Relaxed structures: SnSi3

In SnSi3, a fraction x of the Sn atoms was replaced by C. Every composition used one cell of 16 atoms with 4 of these sites, and the atoms and the lattice relaxed.

SnCSi6 (P-42m), relaxed in LDA:
{"group": "P-42m", "cell": {"a": 5.3, "c": 5.165}, "sites": [["C", "1c", 0, 0, 0.5], ["Si", "2e", 0, 0.5, 0], ["Si", "4n", 0.2104, 0.2104, 0.2656], ["Sn", "1b", 0.5, 0.5, 0.5]]}

CSi3 (P-4m2), relaxed in LDA:
{"group": "P-4m2", "cell": {"a": 3.384, "c": 4.985}, "sites": [["C", "1c", 0.5, 0.5, 0.5], ["Si", "1a", 0, 0, 0], ["Si", "2g", 0, 0.5, 0.6992]]}
